Crystal record: NiCu5Pd3 (Imm2)

This crystal was derived from CoPd8 (I4/mmm) by replacing 62.5% of the Pd by Cu in an ordered pattern, then replacing Co by Ni.

Method
We optimised the atoms and lattice with plane-wave PBEsol in VASP, keeping the symmetry. We then ran r2SCAN (GPAW) and TASK (VASP) on the result. For comparison we relaxed it with the machine-learned potential SevenNet-0.

Computing times, on virtual CPUs of a shared Intel Xeon server
Method | k-points | One run
PBEsol (VASP) | 10×10×10 | not given
r2SCAN (GPAW) | 10×10×10 | 35 min on 8 CPUs
TASK (VASP) | 10×10×10 | not given
SevenNet-0 | n/a | under 1 s on 1 CPU
PBEsol+DMFT (w2dynamics) | 10×10×10 | not given
One run is the wall time to compute the 9-atom cell from scratch, at fixed geometry with those k-points, plus any analysis of its bands, orbitals and charges, which differs between methods. DMFT's k-points and times are for primitive cells, which can have fewer atoms, and one run covers its bands and all the iterations of its loop.

The properties listed below are for a state with no moment on Ni. TASK is a meta-GGA for band gaps, whose exchange depends strongly on the kinetic energy density, with LDA correlation. The density of states is a broadened average over interpolated bands, and can be 20% or more from the value at the Fermi level itself.

Properties
Property | Method and value
Formation energy (eV/atom) | PBEsol gives −0.054, SevenNet-0 gives −0.075
Volume per atom (Å³) | PBEsol gives 12.40, SevenNet-0 gives 12.98
Bulk modulus (GPa) | SevenNet-0 gives 163
Density of states at E_F (states/eV per atom) | PBEsol gives 0.66, r2SCAN gives 0.60, TASK gives 0.55

It has no band gap in PBEsol, and the states at the Fermi level are mainly Ni d, Pd d and Cu d. Dynamical mean-field theory (PBEsol+DMFT in w2dynamics; U = 8.5 eV and J = 0.93 eV on Ni d; U = 5.1 eV and J = 0.7 eV on Pd d) describes the paramagnet at 600 K. Such results depend on U and J. The paramagnet is a Fermi liquid. It has a mass enhancement of 1.8 and no large unscreened d moment.

Stability
At 0 K, SevenNet-0 finds no imaginary vibration in a supercell of 72 atoms.

Structure
The crystal is orthorhombic (Imm2). Its primitive cell in extended XYZ format, in Å:
9
Lattice="-3.9433 4.0046 1.7662 3.9433 -4.0046 1.7662 3.9433 4.0046 -1.7662" pbc="T T T"
Ni 0.024 0 0
Pd 2.636 2.678 0
Pd 2.636 5.331 0
Pd 2.623 0 0
Cu 1.275 1.322 1.766
Cu 5.218 2.683 0
Cu 5.231 0 0
Cu 0.036 2.657 0
Cu 0.036 5.352 0